Computed properties of BaScPdCd (R3m)

BaScPdCd was derived from BaMgPdZn (R3m) by replacing Zn by Cd, then replacing Mg by Sc.

r2SCAN: meta-GGA DFT (our DFT code), gave the structure
HSE06: hybrid DFT (our DFT code), relaxed for itself
PBEsol: plane-wave DFT (our DFT code), relaxed for itself
MACE-MPA-0: machine-learned potential, relaxed for itself

Computing times, on virtual CPUs of a shared AMD EPYC server
Method | k-points | One run
r2SCAN (our DFT code) | 10×10×7 | 2.7 min on 1 CPU
PBEsol (our DFT code) | 10×10×7 | 73 s on 1 CPU
HSE06 (our DFT code) | 8×8×6 | 79 s on 4 CPUs
MACE-MPA-0 | n/a | under 1 s on 1 CPU
One run is the wall time to compute the 4-atom cell from scratch, at fixed geometry with those k-points, plus any analysis of its bands, orbitals and charges, which differs between methods.

HSE06 tends to make a metal's bands too wide and its moments too large, so a GGA is often nearer to measurement. The density of states is a broadened average over interpolated bands, and can be 20% or more from the value at the Fermi level itself.

The crystal is trigonal (R3m). Its primitive cell in POSCAR format:
BaScPdCd
1.0
-4.8047 0 0
-2.4023 4.161 0
2.4024 -1.387 -5.9138
Sc Cd Pd Ba
1 1 1 1
Direct
0.484 0.484 0.4519
0.2007 0.2007 0.6022
0.8135 0.8135 0.4405
0.9974 0.9974 0.9923

Property | Method and value
Formation energy (eV/atom) | r2SCAN gives −0.402, HSE06 gives −0.434, PBEsol gives −0.366, MACE-MPA-0 gives −0.379
Volume per atom (Å³) | r2SCAN gives 29.56, HSE06 gives 29.92, PBEsol gives 28.12, MACE-MPA-0 gives 29.98
Bulk modulus (GPa) | HSE06 gives 35, PBEsol gives 38, MACE-MPA-0 gives 27
Density of states at E_F (states/eV per atom) | r2SCAN gives 0.97, HSE06 gives 0.83, PBEsol gives 0.97
Shear modulus (GPa) | HSE06 gives 13, PBEsol gives 17, MACE-MPA-0 gives 11
Debye temperature from elasticity (K) | HSE06 gives 163, PBEsol gives 185, MACE-MPA-0 gives 150
Highest phonon at Γ (cm⁻¹) | r2SCAN gives 214, HSE06 gives 213, PBEsol gives 218, MACE-MPA-0 gives 149

It has no band gap in r2SCAN. It has none in HSE06 either. GAM in the program VASP disagrees on the formation energy, giving −0.063 eV/atom.

At 0 K, r2SCAN finds no imaginary vibration at the zone centre.